Relaxed structures: InVO4

In InVO4, one In atom in 6 was replaced by Na or Ir. All runs used one cell of 36 atoms, in which the atoms and the lattice relaxed.

Na substituting for In in InVO4 (Cmcm), 1 in 6, spin-polarized, relaxed in HSE06:
36
Lattice="2.7651 -4.4301 6.7428 2.6821 4.2904 6.6884 -5.7606 0.0138 6.8501" pbc="T T T"
Na -0.055 -0.023 3.371
O -1.556 -0.301 5.274
O 1.406 -0.304 5.284
O -0.128 2.072 6.246
In -0.126 0 6.782
O -0.117 -2.109 7.181
O 2.708 2.174 7.187
O 1.255 -4.172 8.202
O -4.309 0.271 8.322
V 2.766 1.133 8.447
V -2.948 1.268 8.435
V -0.026 -3.123 8.457
O -1.467 0.261 8.485
O 1.266 0.277 8.475
O -3.083 2.199 9.811
O 0.209 -2.143 9.888
O 2.958 1.941 9.953
O 2.385 -2.125 10.222
In -0.17 -0.02 10.152
O -3.3 -2.317 10.449
O -0.1 2.059 10.473
V 2.578 -1.316 11.729
O 4.078 -0.459 11.701
O -1.553 -0.44 11.783
V -0.234 2.991 11.849
O -1.715 3.999 11.799
V -3.072 -1.336 11.883
O 1.219 -0.257 11.883
O -2.984 -2.35 13.158
O -0.312 1.984 13.159
In -0.208 -0.084 13.514
In -3.056 4.26 13.501
O -0.106 -2.154 13.868
O -1.635 0.088 15.146
O 1.136 0.271 15.245
In -0.246 -0.151 16.874

Na substituting for In in InVO4 (Cmcm), 1 in 6, spin-polarized, relaxed in PBEsol:
36
Lattice="2.8634 -4.3459 6.745 2.8566 4.2873 6.7096 -5.7271 -0.0226 6.7304" pbc="T T T"
Na -0.001 -0.014 3.357
O -1.503 -0.254 5.207
O 1.485 -0.281 5.204
O 0.019 2.082 6.341
In -0.005 -0.004 6.715
O -0.086 -2.12 7.035
O 2.837 2.177 7.082
O -4.226 0.203 8.237
O 1.377 -4.094 8.255
V -0.018 -3.105 8.376
O -1.362 0.223 8.435
O 1.371 0.161 8.399
V 2.856 1.138 8.412
V -2.841 1.205 8.358
O -2.941 2.162 9.744
O 0.062 -2.154 9.772
O 2.874 1.962 9.812
In 0.029 -0.041 10.096
O -2.927 -2.243 10.417
O 2.846 -2.05 10.356
O 0.069 2.074 10.409
O -1.51 4.012 11.719
V -2.847 -1.293 11.813
V 2.863 -1.226 11.756
O -1.369 -0.298 11.758
O 1.383 -0.232 11.795
O 4.347 -0.249 11.769
V -0.03 3.03 11.795
O -0.106 2.047 13.145
O -2.779 -2.277 13.153
In -0.004 -0.055 13.449
In -2.867 4.24 13.439
O 0.097 -2.157 13.753
O -1.392 0.122 15.103
O 1.36 0.188 15.14
In -0.038 -0.069 16.803

Na substituting for In in InVO4 (Cmcm), 1 in 6, spin-polarized, relaxed in r2SCAN:
36
Lattice="2.7844 -4.3702 6.7044 2.7153 4.2747 6.6721 -5.7753 0.0215 6.8058" pbc="T T T"
Na -0.045 -0.014 3.356
O -1.54 -0.239 5.217
O 1.414 -0.237 5.237
O -0.116 2.102 6.288
In -0.117 0.019 6.744
O -0.097 -2.099 7.101
O 2.741 2.146 7.097
O 1.279 -4.16 8.18
O -4.326 0.233 8.301
V -0.021 -3.106 8.404
O -1.468 0.227 8.449
O 1.276 0.256 8.429
V 2.786 1.129 8.4
V -2.953 1.235 8.407
O -3.076 2.166 9.805
O 0.192 -2.127 9.852
O 2.964 1.95 9.893
In -0.136 0.013 10.101
O 2.448 -2.073 10.196
O -3.274 -2.248 10.37
O -0.075 2.103 10.386
V 2.623 -1.251 11.689
O -1.534 -0.374 11.726
O 4.133 -0.378 11.66
O -1.683 4.042 11.742
V -3.061 -1.269 11.819
O 1.242 -0.189 11.816
V -0.198 3.034 11.784
O -2.985 -2.276 13.121
O -0.27 2.028 13.113
In -0.183 -0.05 13.447
In -3.034 4.251 13.447
O -0.096 -2.129 13.781
O -1.608 0.087 15.078
O 1.167 0.273 15.169
In -0.23 -0.114 16.793

Na substituting for In in InVO4 (Cmcm), 1 in 6, spin-polarized, relaxed in r2SCAN+rVV10:
36
Lattice="2.7834 -4.3188 6.6578 2.7161 4.2321 6.63 -5.7679 0.0234 6.7576" pbc="T T T"
Na -0.043 -0.013 3.333
O -1.532 -0.199 5.161
O 1.413 -0.192 5.187
O -0.12 2.108 6.277
In -0.115 0.018 6.692
O -0.082 -2.098 7.031
O 2.748 2.101 7.019
O 1.282 -4.15 8.137
V -0.013 -3.09 8.347
O -4.325 0.2 8.264
V 2.785 1.105 8.339
O -1.47 0.193 8.388
O 1.277 0.237 8.368
V -2.951 1.2 8.357
O 0.199 -2.118 9.797
O 2.955 1.929 9.834
O -3.064 2.124 9.761
In -0.133 0.018 10.031
O 2.457 -2.039 10.12
O -3.271 -2.2 10.285
O -0.077 2.108 10.294
V 2.626 -1.215 11.615
O -1.529 -0.342 11.647
O 4.134 -0.346 11.587
V -3.059 -1.228 11.735
O 1.248 -0.153 11.733
V -0.189 3.033 11.698
O -1.671 4.04 11.667
O -0.254 2.038 13.036
O -2.991 -2.22 13.051
In -0.178 -0.043 13.356
In -3.025 4.214 13.363
O -0.103 -2.124 13.676
O -1.604 0.066 14.98
O 1.173 0.256 15.065
In -0.223 -0.105 16.681

Ir substituting for In in InVO4 (Cmcm), 1 in 6, relaxed in HSE06:
{"group": "P-1", "cell": {"a": 8.356, "b": 8.36, "c": 8.707, "alpha": 67.93, "beta": 67.96, "gamma": 61.56}, "sites": [["In", "1h", 0.5, 0.5, 0.5], ["In", "2i", 0.1691, 0.164, 0.1662], ["In", "2i", 0.3316, 0.3319, 0.3354], ["Ir", "1a", 0, 0, 0], ["O", "2i", 0.0304, 0.9733, 0.2324], ["O", "2i", 0.094, 0.6031, 0.8461], ["O", "2i", 0.0992, 0.5937, 0.3499], ["O", "2i", 0.1415, 0.1905, 0.4158], ["O", "2i", 0.1833, 0.128, 0.9245], ["O", "2i", 0.2118, 0.7523, 0.9823], ["O", "2i", 0.2389, 0.7338, 0.4745], ["O", "2i", 0.3, 0.3634, 0.088], ["O", "2i", 0.3579, 0.3094, 0.5825], ["O", "2i", 0.4348, 0.9291, 0.6788], ["O", "2i", 0.4365, 0.9383, 0.1784], ["O", "2i", 0.4709, 0.5365, 0.7457], ["V", "2i", 0.0581, 0.7759, 0.41], ["V", "2i", 0.2676, 0.5667, 0.9166], ["V", "2i", 0.3858, 0.1054, 0.7518]]}

Ir substituting for In in InVO4 (Cmcm), 1 in 6, relaxed in PBEsol:
{"group": "P-1", "cell": {"a": 8.339, "b": 8.344, "c": 8.706, "alpha": 68.09, "beta": 68.12, "gamma": 61.43}, "sites": [["In", "1h", 0.5, 0.5, 0.5], ["In", "2i", 0.1702, 0.1641, 0.1666], ["In", "2i", 0.3313, 0.3316, 0.3363], ["Ir", "1a", 0, 0, 0], ["O", "2i", 0.0279, 0.9759, 0.2299], ["O", "2i", 0.0935, 0.6008, 0.8446], ["O", "2i", 0.0962, 0.5936, 0.3491], ["O", "2i", 0.145, 0.186, 0.4166], ["O", "2i", 0.1789, 0.1292, 0.9252], ["O", "2i", 0.2103, 0.755, 0.9826], ["O", "2i", 0.239, 0.7369, 0.4745], ["O", "2i", 0.303, 0.3609, 0.0885], ["O", "2i", 0.3536, 0.3134, 0.5833], ["O", "2i", 0.4325, 0.9297, 0.6769], ["O", "2i", 0.4378, 0.9354, 0.1764], ["O", "2i", 0.4737, 0.5345, 0.7453], ["V", "2i", 0.0564, 0.7778, 0.4093], ["V", "2i", 0.2687, 0.5654, 0.9162], ["V", "2i", 0.3833, 0.1072, 0.752]]}

Ir substituting for In in InVO4 (Cmcm), 1 in 6, relaxed in r2SCAN:
{"group": "P-1", "cell": {"a": 8.337, "b": 8.34, "c": 8.715, "alpha": 68.17, "beta": 68.19, "gamma": 61.27}, "sites": [["In", "1h", 0.5, 0.5, 0.5], ["In", "2i", 0.1698, 0.1639, 0.1664], ["In", "2i", 0.3315, 0.332, 0.3356], ["Ir", "1a", 0, 0, 0], ["O", "2i", 0.027, 0.977, 0.232], ["O", "2i", 0.0944, 0.6003, 0.845], ["O", "2i", 0.0959, 0.5947, 0.3486], ["O", "2i", 0.1455, 0.1867, 0.4158], ["O", "2i", 0.1794, 0.1314, 0.9246], ["O", "2i", 0.2143, 0.7524, 0.9835], ["O", "2i", 0.2379, 0.7371, 0.4758], ["O", "2i", 0.3038, 0.3598, 0.0882], ["O", "2i", 0.3541, 0.3135, 0.5824], ["O", "2i", 0.4317, 0.9301, 0.6776], ["O", "2i", 0.4376, 0.9344, 0.1771], ["O", "2i", 0.4746, 0.533, 0.7455], ["V", "2i", 0.0554, 0.7784, 0.4101], ["V", "2i", 0.27, 0.5642, 0.9164], ["V", "2i", 0.3832, 0.1082, 0.7517]]}

Ir substituting for In in InVO4 (Cmcm), 1 in 6, relaxed in r2SCAN+rVV10:
{"group": "P-1", "cell": {"a": 8.289, "b": 8.289, "c": 8.689, "alpha": 68.34, "beta": 68.33, "gamma": 60.95}, "sites": [["In", "1a", 0, 0, 0], ["In", "2i", 0.1681, 0.1685, 0.1643], ["In", "2i", 0.3363, 0.3298, 0.3337], ["Ir", "1h", 0.5, 0.5, 0.5], ["O", "2i", 0.0297, 0.9778, 0.2457], ["O", "2i", 0.0966, 0.5927, 0.848], ["O", "2i", 0.0971, 0.5961, 0.3444], ["O", "2i", 0.1434, 0.1929, 0.4119], ["O", "2i", 0.183, 0.1493, 0.9176], ["O", "2i", 0.2405, 0.736, 0.9769], ["O", "2i", 0.2507, 0.7176, 0.4843], ["O", "2i", 0.3167, 0.3512, 0.0843], ["O", "2i", 0.3652, 0.3237, 0.5754], ["O", "2i", 0.4307, 0.9395, 0.6764], ["O", "2i", 0.432, 0.9286, 0.1769], ["O", "2i", 0.4802, 0.5239, 0.7322], ["V", "2i", 0.0616, 0.7724, 0.4164], ["V", "2i", 0.2811, 0.5529, 0.9103], ["V", "2i", 0.389, 0.1194, 0.7483]]}
